Computed properties of La2ScInO (P4/mmm)

La2ScInO was modelled from Y2ScInO (P4/mmm) by replacing Y by La.

We optimised the atoms and lattice with plane-wave r2SCAN in our DFT code, keeping the symmetry. For comparison we relaxed it with the hybrid HSE06 (our DFT code), PBEsol (our DFT code) and the machine-learned potential MACE-MPA-0.

Computing times, on virtual CPUs of a shared AMD EPYC server
Method | k-points | One run
r2SCAN (our DFT code) | 8×8×8 | 60 s on 1 CPU
PBEsol (our DFT code) | 8×8×8 | 34 s on 1 CPU
r2SCAN+rVV10 (our DFT code) | 8×8×8 | 47 s on 1 CPU
OFR2 (VASP) | 8×8×8 | not given
HSE06 (our DFT code) | 7×7×7 | 3.1 min on 4 CPUs
MACE-MPA-0 | n/a | under 1 s on 1 CPU
One run is the wall time to compute the 5-atom cell from scratch, at fixed geometry with those k-points, plus any analysis of its bands, orbitals and charges, which differs between methods.

A machine-learned potential finds that this structure, once disturbed, distorts and gains at least 13 meV per atom. HSE06 tends to make a metal's bands too wide and its moments too large, so a GGA is often nearer to measurement. The density of states is a broadened average over interpolated bands, and can be 20% or more from the value at the Fermi level itself.

Formation energy (eV/atom): r2SCAN gives −1.546, HSE06 gives −1.484, PBEsol gives −1.453, MACE-MPA-0 gives −1.471
Volume per atom (Å³): r2SCAN gives 23.79, HSE06 gives 23.87, PBEsol gives 22.76, MACE-MPA-0 gives 23.74
Bulk modulus (GPa): PBEsol gives 78, MACE-MPA-0 gives 71
Density of states at E_F (states/eV per atom): r2SCAN gives 0.91, HSE06 gives 0.71, PBEsol gives 0.87
Shear modulus (GPa): PBEsol gives 37, MACE-MPA-0 gives 32
Debye temperature from elasticity (K): PBEsol gives 277, MACE-MPA-0 gives 258
Highest phonon at Γ (cm⁻¹): r2SCAN gives 354, PBEsol gives 378, MACE-MPA-0 gives 284

It has no band gap in r2SCAN, and the states at the Fermi level are mainly La d and Sc d. It has none in HSE06 either.

At 0 K, r2SCAN finds no imaginary vibration at the zone centre, though MACE-MPA-0 finds it unstable, with imaginary vibration in a supercell of 80 atoms (down to 46i cm⁻¹).

The crystal is tetragonal (P4/mmm). Its primitive cell in extended XYZ format, in Å:
5
Lattice="5.2091 0 0 0 5.2091 0 0 0 4.3842" pbc="T T T"
O 0 0 2.192
Sc 0 0 0
La 0 2.605 2.192
La 2.605 0 2.192
In 2.605 2.605 0